Relaxed structures: Cd4SSe2Te

Biaxial strain was applied to Cd4SSe2Te in the (010) plane. Positive strain is tensile. Indices refer to the conventional cell of the ordered crystal (Pm). On the hexagonal axes of the simpler crystal in which S and Te aren't told apart, (010) is of the type {11-20}. The atoms and the rest of the lattice relaxed, so that the only stress is the imposed one.

Cd4SSe2Te (Pm), +0.75% biaxial strain in the (010) plane, relaxed in PBEsol:
{"group": "Pm", "cell": {"a": 7.108, "b": 4.293, "c": 7.55, "beta": 90.12}, "sites": [["Cd", "1a", 0.4806, 0, 0.3318], ["Cd", "1a", 0.9978, 0, 0.644], ["Cd", "1b", 0.5242, 0.5, 0.8349], ["Cd", "1b", 0.996, 0.5, 0.1886], ["S", "1a", 0.1218, 0, 0.3312], ["Se", "1a", 0.6271, 0, 0.6557], ["Se", "1b", 0.6226, 0.5, 0.1737], ["Te", "1b", 0.13, 0.5, 0.8401]]}

Cd4SSe2Te (Pm), +1.5% biaxial strain in the (010) plane, relaxed in PBEsol:
{"group": "Pm", "cell": {"a": 7.161, "b": 4.261, "c": 7.606, "beta": 90.12}, "sites": [["Cd", "1a", 0.4803, 0, 0.3318], ["Cd", "1a", 0.9969, 0, 0.6441], ["Cd", "1b", 0.5229, 0.5, 0.8347], ["Cd", "1b", 0.9955, 0.5, 0.1885], ["S", "1a", 0.1227, 0, 0.3335], ["Se", "1a", 0.6278, 0, 0.6538], ["Se", "1b", 0.6235, 0.5, 0.1714], ["Te", "1b", 0.1305, 0.5, 0.8421]]}

Cd4SSe2Te (Pm), +2.25% biaxial strain in the (010) plane, relaxed in PBEsol:
{"group": "Pm", "cell": {"a": 7.214, "b": 4.23, "c": 7.662, "beta": 90.12}, "sites": [["Cd", "1a", 0.4801, 0, 0.3319], ["Cd", "1a", 0.9961, 0, 0.6441], ["Cd", "1b", 0.5216, 0.5, 0.8347], ["Cd", "1b", 0.9951, 0.5, 0.1882], ["S", "1a", 0.1235, 0, 0.3356], ["Se", "1a", 0.6284, 0, 0.6522], ["Se", "1b", 0.6243, 0.5, 0.1695], ["Te", "1b", 0.131, 0.5, 0.8437]]}

Cd4SSe2Te (Pm), +2.25% biaxial strain in the (010) plane, other dimensions held, relaxed in PBEsol:
{"group": "Pm", "cell": {"a": 7.214, "b": 4.328, "c": 7.662, "beta": 90.12}, "sites": [["Cd", "1a", 0.4816, 0, 0.3323], ["Cd", "1a", 0.9973, 0, 0.644], ["Cd", "1b", 0.5224, 0.5, 0.8346], ["Cd", "1b", 0.9965, 0.5, 0.1881], ["S", "1a", 0.1224, 0, 0.3327], ["Se", "1a", 0.6274, 0, 0.6558], ["Se", "1b", 0.623, 0.5, 0.1725], ["Te", "1b", 0.1295, 0.5, 0.8401]]}
